Relaxed structures: Y2TaNbO8

Hydrostatic pressure was applied to Y2TaNbO8. The atoms and the lattice relaxed at each pressure.

Y2TaNbO8 (P2), at 4 GPa, relaxed in PBE (Quantum ESPRESSO):
{"group": "P2", "cell": {"a": 5.111, "b": 5.424, "c": 5.303, "beta": 96.27}, "sites": [["Nb", "1c", 0.5, 0.2979, 0], ["O", "2e", 0.2511, 0.0794, 0.8473], ["O", "2e", 0.2523, 0.9227, 0.3454], ["O", "2e", 0.2618, 0.5607, 0.7351], ["O", "2e", 0.2673, 0.4404, 0.2369], ["Ta", "1d", 0.5, 0.697, 0.5], ["Y", "1a", 0, 0.7613, 0], ["Y", "1b", 0, 0.2372, 0.5]]}

Y2TaNbO8 (P2), at 8 GPa, relaxed in PBE (Quantum ESPRESSO):
{"group": "P2", "cell": {"a": 5.081, "b": 5.361, "c": 5.269, "beta": 96.09}, "sites": [["Nb", "1c", 0.5, 0.2947, 0], ["O", "2e", 0.252, 0.0745, 0.8441], ["O", "2e", 0.2535, 0.9278, 0.3423], ["O", "2e", 0.2602, 0.5585, 0.7322], ["O", "2e", 0.2659, 0.4426, 0.2339], ["Ta", "1d", 0.5, 0.7, 0.5], ["Y", "1a", 0, 0.7601, 0], ["Y", "1b", 0, 0.2385, 0.5]]}

Y2TaNbO8 (P2), at 12 GPa, relaxed in PBE (Quantum ESPRESSO):
{"group": "P2", "cell": {"a": 5.054, "b": 5.306, "c": 5.235, "beta": 95.85}, "sites": [["Nb", "1c", 0.5, 0.2914, 0], ["O", "2e", 0.253, 0.0701, 0.8405], ["O", "2e", 0.2548, 0.9322, 0.3387], ["O", "2e", 0.259, 0.5568, 0.73], ["O", "2e", 0.2649, 0.4443, 0.2315], ["Ta", "1d", 0.5, 0.703, 0.5], ["Y", "1a", 0, 0.7592, 0], ["Y", "1b", 0, 0.2395, 0.5]]}
